Relaxed structures: Ga3AlP2As2

A uniaxial stress strained Ga3AlP2As2 along [001]. Positive strain is tensile. Indices refer to the conventional cell of the ordered crystal (Cm). The atoms and the rest of the lattice relaxed, so that the only stress is the imposed one.

Ga3AlP2As2 (Cm), relaxed in PBE (our DFT code):
{"group": "Cm", "cell": {"a": 13.18, "b": 3.977, "c": 6.886, "beta": 100.07}, "sites": [["Al", "2a", 0.2474, 0, 0.7574], ["As", "2a", 0.062, 0.5, 0.1852], ["As", "2a", 0.3133, 0, 0.4414], ["Ga", "2a", 0.004, 0.5, 0.5085], ["Ga", "2a", 0.253, 0.5, 0.2425], ["Ga", "2a", 0.4959, 0.5, 0.9916], ["P", "2a", 0.0635, 0, 0.6906], ["P", "2a", 0.3109, 0.5, 0.9327]]}

Ga3AlP2As2 (Cm), relaxed in r2SCAN+D4 (our DFT code):
{"group": "Cm", "cell": {"a": 12.994, "b": 3.921, "c": 6.787, "beta": 100.07}, "sites": [["Al", "2a", 0.2477, 0, 0.7569], ["As", "2a", 0.0622, 0.5, 0.1854], ["As", "2a", 0.3133, 0, 0.4406], ["Ga", "2a", 0.0036, 0.5, 0.5077], ["Ga", "2a", 0.2528, 0.5, 0.243], ["Ga", "2a", 0.4962, 0.5, 0.9923], ["P", "2a", 0.0629, 0, 0.6901], ["P", "2a", 0.3114, 0.5, 0.9339]]}

Ga3AlP2As2 (Cm), relaxed in PBE+D3(BJ) (SIESTA):
{"group": "Cm", "cell": {"a": 13.101, "b": 3.953, "c": 6.842, "beta": 100.08}, "sites": [["Al", "2a", 0.2526, 0.5, 0.2424], ["As", "2a", 0.1867, 0.5, 0.5578], ["As", "2a", 0.438, 0, 0.8148], ["Ga", "2a", 0.0044, 0, 0.0088], ["Ga", "2a", 0.247, 0, 0.7578], ["Ga", "2a", 0.4958, 0, 0.491], ["P", "2a", 0.1893, 0, 0.0682], ["P", "2a", 0.4362, 0.5, 0.3092]]}

Ga3AlP2As2 (Cm), -1.5% uniaxial strain along [001], relaxed in PBE (our DFT code):
{"group": "Cm", "cell": {"a": 13.217, "b": 3.995, "c": 6.782, "beta": 100.24}, "sites": [["Al", "2a", 0.2529, 0.5, 0.242], ["As", "2a", 0.1863, 0.5, 0.5589], ["As", "2a", 0.4377, 0, 0.8156], ["Ga", "2a", 0.0045, 0, 0.0078], ["Ga", "2a", 0.2472, 0, 0.7568], ["Ga", "2a", 0.4961, 0, 0.4909], ["P", "2a", 0.1889, 0, 0.0683], ["P", "2a", 0.4364, 0.5, 0.3098]]}

Ga3AlP2As2 (Cm), -1.5% uniaxial strain along [001], relaxed in PBE+D3(BJ) (SIESTA):
{"group": "Cm", "cell": {"a": 13.14, "b": 3.972, "c": 6.739, "beta": 100.29}, "sites": [["Al", "2a", 0.2529, 0.5, 0.2416], ["As", "2a", 0.1863, 0.5, 0.5581], ["As", "2a", 0.4377, 0, 0.8156], ["Ga", "2a", 0.0048, 0, 0.0083], ["Ga", "2a", 0.2472, 0, 0.7571], ["Ga", "2a", 0.4959, 0, 0.4902], ["P", "2a", 0.1892, 0, 0.0694], ["P", "2a", 0.436, 0.5, 0.3097]]}

Ga3AlP2As2 (Cm), -0.75% uniaxial strain along [001], relaxed in PBE (our DFT code):
{"group": "Cm", "cell": {"a": 13.198, "b": 3.986, "c": 6.834, "beta": 100.15}, "sites": [["Al", "2a", 0.2527, 0.5, 0.2423], ["As", "2a", 0.1865, 0.5, 0.5587], ["As", "2a", 0.4378, 0, 0.8152], ["Ga", "2a", 0.0043, 0, 0.0081], ["Ga", "2a", 0.2471, 0, 0.7571], ["Ga", "2a", 0.4961, 0, 0.4912], ["P", "2a", 0.189, 0, 0.0678], ["P", "2a", 0.4365, 0.5, 0.3096]]}

Ga3AlP2As2 (Cm), -0.75% uniaxial strain along [001], relaxed in PBE+D3(BJ) (SIESTA):
{"group": "Cm", "cell": {"a": 13.121, "b": 3.962, "c": 6.79, "beta": 100.18}, "sites": [["Al", "2a", 0.2528, 0.5, 0.242], ["As", "2a", 0.1865, 0.5, 0.5579], ["As", "2a", 0.4378, 0, 0.8152], ["Ga", "2a", 0.0046, 0, 0.0085], ["Ga", "2a", 0.2471, 0, 0.7575], ["Ga", "2a", 0.4959, 0, 0.4907], ["P", "2a", 0.1893, 0, 0.0688], ["P", "2a", 0.4361, 0.5, 0.3094]]}

Ga3AlP2As2 (Cm), +0.75% uniaxial strain along [001], relaxed in PBE (our DFT code):
{"group": "Cm", "cell": {"a": 13.161, "b": 3.969, "c": 6.937, "beta": 100.0}, "sites": [["Al", "2a", 0.2476, 0, 0.7571], ["As", "2a", 0.0619, 0.5, 0.1855], ["As", "2a", 0.3131, 0, 0.4416], ["Ga", "2a", 0.004, 0.5, 0.5083], ["Ga", "2a", 0.253, 0.5, 0.2422], ["Ga", "2a", 0.4961, 0.5, 0.9913], ["P", "2a", 0.0634, 0, 0.6908], ["P", "2a", 0.3109, 0.5, 0.9332]]}

Ga3AlP2As2 (Cm), +0.75% uniaxial strain along [001], relaxed in PBE+D3(BJ) (SIESTA):
{"group": "Cm", "cell": {"a": 13.081, "b": 3.944, "c": 6.893, "beta": 100.0}, "sites": [["Al", "2a", 0.2476, 0, 0.7573], ["As", "2a", 0.0618, 0.5, 0.1856], ["As", "2a", 0.3131, 0, 0.4423], ["Ga", "2a", 0.0042, 0.5, 0.5088], ["Ga", "2a", 0.2531, 0.5, 0.2418], ["Ga", "2a", 0.4958, 0.5, 0.9908], ["P", "2a", 0.0638, 0, 0.691], ["P", "2a", 0.3106, 0.5, 0.9322]]}

Ga3AlP2As2 (Cm), +1.5% uniaxial strain along [001], relaxed in PBE (our DFT code):
{"group": "Cm", "cell": {"a": 13.143, "b": 3.961, "c": 6.989, "beta": 99.94}, "sites": [["Al", "2a", 0.2478, 0, 0.7569], ["As", "2a", 0.0618, 0.5, 0.1858], ["As", "2a", 0.3129, 0, 0.4417], ["Ga", "2a", 0.0041, 0.5, 0.5081], ["Ga", "2a", 0.2531, 0.5, 0.2419], ["Ga", "2a", 0.4963, 0.5, 0.9911], ["P", "2a", 0.0633, 0, 0.691], ["P", "2a", 0.3108, 0.5, 0.9336]]}

Ga3AlP2As2 (Cm), +1.5% uniaxial strain along [001], relaxed in r2SCAN+D4 (our DFT code):
{"group": "Cm", "cell": {"a": 12.957, "b": 3.904, "c": 6.889, "beta": 99.92}, "sites": [["Al", "2a", 0.248, 0, 0.7563], ["As", "2a", 0.0619, 0.5, 0.186], ["As", "2a", 0.3129, 0, 0.4409], ["Ga", "2a", 0.0037, 0.5, 0.5072], ["Ga", "2a", 0.253, 0.5, 0.2424], ["Ga", "2a", 0.4966, 0.5, 0.9918], ["P", "2a", 0.0627, 0, 0.6906], ["P", "2a", 0.3112, 0.5, 0.9348]]}

Ga3AlP2As2 (Cm), +1.5% uniaxial strain along [001], relaxed in PBE+D3(BJ) (SIESTA):
{"group": "Cm", "cell": {"a": 13.061, "b": 3.936, "c": 6.944, "beta": 99.92}, "sites": [["Al", "2a", 0.2478, 0, 0.757], ["As", "2a", 0.0617, 0.5, 0.186], ["As", "2a", 0.3128, 0, 0.4425], ["Ga", "2a", 0.0043, 0.5, 0.5084], ["Ga", "2a", 0.2532, 0.5, 0.2415], ["Ga", "2a", 0.496, 0.5, 0.9907], ["P", "2a", 0.0636, 0, 0.6912], ["P", "2a", 0.3105, 0.5, 0.9327]]}

Ga3AlP2As2 (Cm), +1.5% uniaxial strain along [001], other dimensions held, relaxed in PBE (our DFT code):
{"group": "Cm", "cell": {"a": 13.186, "b": 3.977, "c": 6.989, "beta": 100.22}, "sites": [["Al", "2a", 0.2478, 0, 0.7569], ["As", "2a", 0.0618, 0.5, 0.1857], ["As", "2a", 0.313, 0, 0.4417], ["Ga", "2a", 0.0041, 0.5, 0.5081], ["Ga", "2a", 0.2531, 0.5, 0.2419], ["Ga", "2a", 0.4962, 0.5, 0.9911], ["P", "2a", 0.0633, 0, 0.6911], ["P", "2a", 0.3108, 0.5, 0.9335]]}

Ga3AlP2As2 (Cm), +1.5% uniaxial strain along [001], other dimensions held, relaxed in PBE+D3(BJ) (SIESTA):
{"group": "Cm", "cell": {"a": 13.108, "b": 3.953, "c": 6.944, "beta": 100.23}, "sites": [["Al", "2a", 0.2477, 0, 0.7569], ["As", "2a", 0.0617, 0.5, 0.1859], ["As", "2a", 0.3129, 0, 0.4425], ["Ga", "2a", 0.0043, 0.5, 0.5084], ["Ga", "2a", 0.2533, 0.5, 0.2415], ["Ga", "2a", 0.496, 0.5, 0.9907], ["P", "2a", 0.0636, 0, 0.6914], ["P", "2a", 0.3104, 0.5, 0.9326]]}
